Relaxed structures: CoNiGeSi

The outermost plane of Co on both faces of a (001) film of CoNiGeSi was replaced by Ru, Ir or Pt. The film has 16 atoms in its cell. They relaxed, at the in-plane lattice that an earlier step gave it.

A (001) film of CoNiGeSi, about 9 Å thick (on the ordered crystal's own axes), relaxed in PBEsol:
16
Lattice="4.4984 0 0 0 4.5125 0 0 0 20.6526" pbc="T T F"
Ge 0.797 2.75 6.362
Co 1.589 0.494 6.75
Si 3.824 0.414 7.229
Ni 2.914 2.763 7.458
Ni 0.611 1.812 8.714
Si 1.491 4.093 8.784
Ge 2.926 1.766 9.57
Co 3.841 4.004 9.673
Co 1.592 0.439 10.979
Ge 0.677 2.678 11.083
Si 3.741 0.35 11.868
Ni 2.861 2.631 11.938
Ni 0.665 1.68 13.195
Si 1.574 4.029 13.423
Co 3.838 3.95 13.902
Ge 3.046 1.693 14.291

A (001) film of CoNiGeSi, about 9 Å thick (on the ordered crystal's own axes), with Ru for the outermost Co, relaxed in PBEsol:
16
Lattice="4.4984 0 0 0 4.5125 0 0 0 20.9275" pbc="T T F"
Ge 0.798 2.723 6.379
Ru 1.568 0.468 6.704
Si 3.797 0.374 7.5
Ni 2.929 2.728 7.602
Ni 0.625 1.834 8.843
Si 1.499 4.094 8.901
Ge 2.933 1.777 9.733
Co 3.844 4.012 9.804
Co 1.595 0.432 11.124
Ge 0.684 2.666 11.194
Si 3.749 0.35 12.027
Ni 2.874 2.61 12.085
Ni 0.68 1.716 13.325
Si 1.548 4.069 13.427
Ru 3.817 3.975 14.224
Ge 3.047 1.72 14.549

A (001) film of CoNiGeSi, about 9 Å thick (on the ordered crystal's own axes), with Ir for the outermost Co, relaxed in PBEsol:
16
Lattice="4.4984 0 0 0 4.5125 0 0 0 20.9275" pbc="T T F"
Ge 1.25 2.776 5.875
Ir 1.551 0.52 6.671
Si 3.795 0.394 7.454
Ni 2.807 2.787 7.661
Ni 0.546 1.817 8.869
Si 1.407 4.084 8.907
Ge 2.861 1.771 9.735
Co 3.776 4.02 9.79
Co 1.527 0.423 11.138
Ge 0.612 2.672 11.192
Si 3.657 0.36 12.02
Ni 2.796 2.626 12.058
Ni 0.558 1.657 13.266
Si 1.546 4.049 13.474
Ir 3.8 3.923 14.256
Ge 3.499 1.667 15.052

A (001) film of CoNiGeSi, about 9 Å thick (on the ordered crystal's own axes), with Pt for the outermost Co, relaxed in PBEsol:
16
Lattice="4.4984 0 0 0 4.5125 0 0 0 20.9275" pbc="T T F"
Ge 0.636 2.718 6.276
Pt 1.637 0.484 6.704
Si 3.852 0.374 7.442
Ni 2.918 2.742 7.571
Ni 0.633 1.809 8.868
Si 1.525 4.038 8.948
Ge 2.933 1.777 9.708
Co 3.859 4.03 9.783
Co 1.61 0.413 11.144
Ge 0.684 2.666 11.219
Si 3.775 0.406 11.979
Ni 2.882 2.634 12.059
Ni 0.669 1.701 13.356
Si 1.603 4.069 13.486
Pt 3.886 3.96 14.224
Ge 2.886 1.726 14.652
